Relaxed structures: InGaN2

One point defect at a time was put into InGaN2: N vacancy (next to 1 Ga and 3 In); Ga vacancy; N interstitial. The perfect cell has 36 atoms. Its lattice was held, and the atoms relaxed.

A neutral N vacancy (next to 1 Ga and 3 In) in InGaN2 (P3m1), 36-atom cell, relaxed in PBE (Quantum ESPRESSO):
{"group": "R3m", "cell": {"a": 10.178, "c": 16.661}, "sites": [["Ga", "3a", 0, 0, 0.2208], ["Ga", "3a", 0, 0, 0.5532], ["Ga", "3a", 0, 0, 0.8988], ["Ga", "18c", 0.0006, 0.335, 0.2214], ["In", "9b", 0.1021, 0.2041, 0.7233], ["In", "9b", 0.1095, 0.5547, 0.724], ["In", "9b", 0.1106, 0.5553, 0.054], ["N", "3a", 0, 0, 0.1038], ["N", "3a", 0, 0, 0.4362], ["N", "9b", 0.1105, 0.5552, 0.9222], ["N", "9b", 0.1106, 0.2212, 0.5904], ["N", "9b", 0.1108, 0.2217, 0.924], ["N", "18c", 0.0008, 0.3283, 0.7706]]}

A neutral Ga vacancy in InGaN2 (P3m1), 36-atom cell, spin-polarized, relaxed in PBE (Quantum ESPRESSO):
{"group": "R3m", "cell": {"a": 10.178, "c": 16.661}, "sites": [["Ga", "3a", 0, 0, 0.2229], ["Ga", "3a", 0, 0, 0.8885], ["Ga", "18c", 0.0027, 0.3336, 0.8879], ["In", "9b", 0.1047, 0.5524, 0.0562], ["In", "9b", 0.1108, 0.2215, 0.0553], ["In", "9b", 0.111, 0.5555, 0.3886], ["N", "3a", 0, 0, 0.1055], ["N", "3a", 0, 0, 0.4188], ["N", "3a", 0, 0, 0.7705], ["N", "9b", 0.0703, 0.5352, 0.2627], ["N", "9b", 0.1099, 0.5549, 0.9237], ["N", "9b", 0.1106, 0.2213, 0.9241], ["N", "18c", 0.0017, 0.3347, 0.7717]]}

A neutral N interstitial in InGaN2 (P3m1), 36-atom cell, spin-polarized, relaxed in PBE (Quantum ESPRESSO):
37
Lattice="-5.0891 2.9382 -5.5537 -5.0891 -2.9382 5.5537 0 5.8764 5.5537" pbc="T T T"
In -5.073 2.922 -2.777
N -5.094 2.91 -0.592
Ga -1.668 0.912 -0.026
Ga -8.439 0.97 0.01
Ga -5.07 0.956 0.004
Ga -3.408 3.925 -0.026
Ga -4.831 6.971 0.003
Ga -6.839 3.717 0.07
N -1.671 0.93 1.913
N -3.393 3.913 1.913
N -5.058 6.84 1.925
N -8.456 0.957 1.967
N -5.067 0.958 1.953
N -6.758 3.856 1.994
In -1.592 2.964 2.414
In -6.772 5.85 2.722
In -6.76 -0.02 2.78
In -3.363 -0.001 2.771
In -8.473 2.907 2.805
In -5.046 2.914 2.771
In -3.37 5.847 2.776
N -1.116 3.239 4.473
N -3.4 -0.086 4.937
N -5.138 2.924 4.937
N -6.749 5.863 4.944
N -6.778 -0.03 4.976
N -8.362 2.94 4.972
N -3.39 5.835 4.962
N -2.142 2.647 5.121
Ga -5.038 0.975 5.483
Ga -6.743 3.909 5.564
Ga -3.564 3.92 5.624
N -4.939 1.032 7.392
N -6.763 3.9 7.52
N -3.403 3.921 7.547
In -5.083 2.91 8.358
N -4.998 2.99 10.525
